Trigonal Nb3Mo3C2N4 from first principles

This crystal was derived from Hf3Mo3C2N4 (P-3m1; itself made from MoN by substitution) by replacing Hf by Nb.

How was it computed?
Our DFT code relaxed the cell in r2SCAN, with our DFT code's soft PAW datasets, plane waves to 500 eV, Gaussian smearing of 0.1 eV. A copy was also relaxed with PBEsol (our DFT code) and the machine-learned potential PET-MAD-S 1.6.

Computing times, on virtual CPUs of a shared Intel Xeon (Granite Rapids) server
Method | k-points | One run
r2SCAN (our DFT code) | 12×12×2 | 65 s on 1 CPU
r2SCAN (VASP) | 12×12×2 | not given
PBEsol (our DFT code) | 12×12×2 | 44 s on 1 CPU
r2SCAN+D3(BJ)-ATM (our DFT code) | 12×12×2 | 35 s on 1 CPU
PET-MAD-S 1.6 | n/a | 1 s on 1 CPU
One run is the wall time to compute the 12-atom cell from scratch, at fixed geometry with those k-points, plus any analysis of its bands, orbitals and charges, which differs between methods.

A machine-learned potential finds that this structure, once disturbed, distorts and gains at least 12 meV per atom. The density of states is a broadened average over interpolated bands, and can be 20% or more from the value at the Fermi level itself. The formation energy's elemental references include diamond-cubic C.

What does the calculation predict?
Property | r2SCAN | PBEsol | PET-MAD-S 1.6
Formation energy (eV/atom) | −0.486 | −0.535 | −0.502
Volume per atom (Å³) | 10.70 | 10.48 | 10.71
Bulk modulus (GPa) | n/a | 337 | 279
Density of states within 0.4 eV of E_F (states/eV per atom) | 0.44 | 0.45 | n/a

It has no band gap in r2SCAN, and the states at the Fermi level are mainly Mo d and Nb d.

What is known of its stability?
At 0 K, PBEsol finds no imaginary vibration at the zone centre, though PET-MAD-S 1.6 finds it unstable, with imaginary vibration in a supercell of 48 atoms (down to 226i cm⁻¹).

Where are the atoms?
{"space_group": "P-3m1 (No. 164)", "abc_angstrom": [2.944, 2.944, 17.108], "angles": [90, 90, 120], "sites": [["C", "2d", 0.6667, 0.3333, 0.4137], ["N", "2d", 0.3333, 0.6667, 0.2435], ["N", "2d", 0.6667, 0.3333, 0.0812], ["Mo", "2c", 0, 0, 0.1626], ["Mo", "1a", 0, 0, 0], ["Nb", "2c", 0, 0, 0.3306], ["Nb", "1b", 0, 0, 0.5]]}